Relaxed structures: Al4GeO8

Films of Al4GeO8 with (001) faces were cut to different thicknesses. Each has the bulk's composition, and bare surfaces. Indices refer to the conventional cell of the ordered crystal (C2/m). The in-plane lattice was held at the bulk's, and all atoms relaxed.

The (001) surface of Al4GeO8 (C2/m), 7.6 Å film, relaxed in r2SCAN (VASP):
13
Lattice="6.037 0.0009 0 -0.703 2.8264 0 0 0 20.0123" pbc="T T F"
O 0.525 0.13 6.654
O 2.743 2.183 7.211
Al 2.038 0.507 7.367
Al 4.503 2.621 7.667
O 4.979 1.238 8.691
O 1.522 0.378 9.127
Ge 0.317 1.579 10.006
O 5.149 2.781 10.885
O 1.692 1.921 11.321
Al 2.168 0.539 12.345
Al 4.633 2.653 12.646
O 3.928 0.977 12.802
O 0.812 0.202 13.358

The (001) surface of Al4GeO8 (C2/m), 15.2 Å film, relaxed in r2SCAN (VASP):
26
Lattice="6.037 0.0009 0 -0.703 2.8264 0 0 0 27.6257" pbc="T T F"
O 0.548 0.136 6.675
O 2.726 2.178 7.252
Al 2.032 0.505 7.44
Al 4.496 2.619 7.636
O 4.971 1.236 8.635
O 1.512 0.376 9.226
Ge 0.217 1.554 10.035
O 4.915 2.723 10.74
O 1.134 1.783 11.635
Al 4.116 2.524 12.271
O 3.562 0.886 12.434
Al 1.777 0.442 12.752
O 0.021 0.005 13.527
O 1.633 1.907 14.098
Al -0.123 1.47 14.874
O 4.129 1.027 15.192
Al 2.872 2.215 15.355
O 0.52 0.129 15.991
O 2.073 2.016 16.886
Ge 1.437 0.357 17.591
O 0.142 1.536 18.399
O 2.72 0.676 18.991
Al 2.492 2.12 19.99
Al 5.658 1.407 20.186
O 4.262 2.561 20.373
O 1.106 1.776 20.951

The (001) surface of Al4GeO8 (C2/m), 22.8 Å film, relaxed in r2SCAN (VASP):
39
Lattice="6.037 0.0009 0 -0.703 2.8264 0 0 0 35.239" pbc="T T F"
O 0.551 0.137 6.717
O 2.728 2.179 7.294
Al 2.035 0.506 7.483
Al 4.498 2.619 7.676
O 4.974 1.237 8.675
O 1.515 0.377 9.27
Ge 0.219 1.555 10.077
O 4.913 2.722 10.775
O 1.129 1.781 11.68
Al 4.101 2.52 12.298
O 3.555 0.884 12.469
Al 1.776 0.442 12.798
O 0.003 0.001 13.553
O 1.63 1.906 14.141
Al -0.148 1.464 14.88
O 4.103 1.02 15.27
Al 2.834 2.205 15.448
O 0.556 0.138 15.962
O 2.068 2.015 17.024
Ge 1.337 0.332 17.619
O -0.097 1.476 18.215
O 2.118 0.527 19.277
Al 5.174 1.287 19.791
O 3.905 2.472 19.969
Al 2.119 2.027 20.359
O 0.341 1.585 21.098
O 2.671 0.664 21.686
Al 0.897 0.223 22.441
O 4.453 2.608 22.77
Al 3.907 0.972 22.941
O 0.842 1.71 23.559
O 3.095 0.77 24.464
Ge 1.752 1.936 25.162
O 1.159 0.288 25.969
O 3.034 2.255 26.564
Al 3.51 0.873 27.563
Al 0.638 0.159 27.756
O 5.28 1.313 27.945
O 2.123 0.528 28.522
